Relaxed structures: Pt2Ni5Ga2

Films of Pt2Ni5Ga2 were cut with (001) or (100) faces. Each has the bulk's composition, and bare surfaces. Indices refer to the conventional cell of the ordered crystal (C2/m). The in-plane lattice was held at the bulk's, and all atoms relaxed.

Pt2Ni5Ga2 (C2/m), relaxed in PBEsol:
{"group": "C2/m", "cell": {"a": 11.072, "b": 3.57, "c": 5.823, "beta": 108.48}, "sites": [["Ga", "4i", 0.1241, 0, 0.6892], ["Ni", "2a", 0, 0, 0], ["Ni", "4i", 0.1664, 0.5, 0.0012], ["Ni", "4i", 0.2231, 0, 0.3212], ["Pt", "4i", 0.0601, 0.5, 0.3303]]}

The (001) surface of Pt2Ni5Ga2 (C2/m), 11.0 Å film, relaxed in r2SCAN:
18
Lattice="3.5807 0 0 -1.7903 5.5569 0 0 0 22.171" pbc="T T F"
Pt 1.79 1.825 6.521
Ga 1.79 5.521 6.538
Ni 0 3.767 6.661
Ni 1.79 0.002 8.346
Ni 0 1.865 8.303
Ni 1.79 3.718 8.284
Ga 0 3.807 10.031
Pt 1.79 1.808 10.136
Ni 1.79 5.521 10.113
Pt 1.79 3.75 12.035
Ni 1.79 0.038 12.058
Ga 0 1.752 12.14
Ni 0 0 13.825
Ni 1.79 1.841 13.887
Ni 0 3.694 13.868
Ni 0 1.792 15.51
Ga 1.79 0.037 15.633
Pt 1.79 3.734 15.65

The (001) surface of Pt2Ni5Ga2 (C2/m), 11.0 Å film, relaxed in PBEsol:
18
Lattice="3.5697 0 0 -1.7849 5.5362 0 0 0 22.171" pbc="T T F"
Pt 1.785 1.825 6.533
Ga 1.785 5.498 6.541
Ni 0 3.742 6.673
Ni 1.785 0.003 8.349
Ni 0 1.852 8.315
Ni 1.785 3.702 8.296
Ga 0 3.793 10.036
Pt 1.785 1.801 10.141
Ni 1.785 5.505 10.116
Pt 1.785 3.737 12.03
Ni 1.785 0.033 12.055
Ga 0 1.745 12.135
Ni 1.785 5.535 13.822
Ni 1.785 1.836 13.875
Ni 0 3.686 13.856
Ni 0 1.796 15.498
Ga 1.785 0.04 15.63
Pt 1.785 3.713 15.638

The (100) surface of Pt2Ni5Ga2 (C2/m), 10.5 Å film, relaxed in r2SCAN:
18
Lattice="3.5807 0 0 0 5.8415 0 0 0 22.937" pbc="T T F"
Ni 1.79 3.414 6.594
Ni 0 4.772 7.29
Ga 1.79 0.549 7.391
Pt 0 2.306 7.981
Ni 1.79 4.089 8.874
Pt 0 0.04 9.543
Ga 1.79 1.857 10.106
Ni 0 3.493 10.567
Ni 1.79 5.114 11.169
Ni 0 1.287 11.768
Ni 1.79 2.908 12.37
Ga 0 4.544 12.831
Pt 1.79 0.52 13.394
Ni 0 2.312 14.063
Pt 1.79 4.095 14.956
Ga 0 0.01 15.546
Ni 1.79 1.629 15.647
Ni 0 2.988 16.343

The (100) surface of Pt2Ni5Ga2 (C2/m), 10.5 Å film, relaxed in PBEsol:
18
Lattice="3.5697 0 0 0 5.8234 0 0 0 22.937" pbc="T T F"
Ni 1.785 3.338 6.621
Ni 0 4.735 7.287
Ga 1.785 0.545 7.402
Pt 0 2.301 8.039
Ni 1.785 4.075 8.887
Pt 0 0.022 9.535
Ga 1.785 1.841 10.113
Ni 0 3.482 10.574
Ni 1.785 5.118 11.175
Ni 0 1.263 11.762
Ni 1.785 2.899 12.363
Ga 0 4.54 12.824
Pt 1.785 0.536 13.402
Ni 0 2.307 14.05
Pt 1.785 4.081 14.898
Ga 0 0.013 15.535
Ni 1.785 1.646 15.65
Ni 0 3.043 16.316
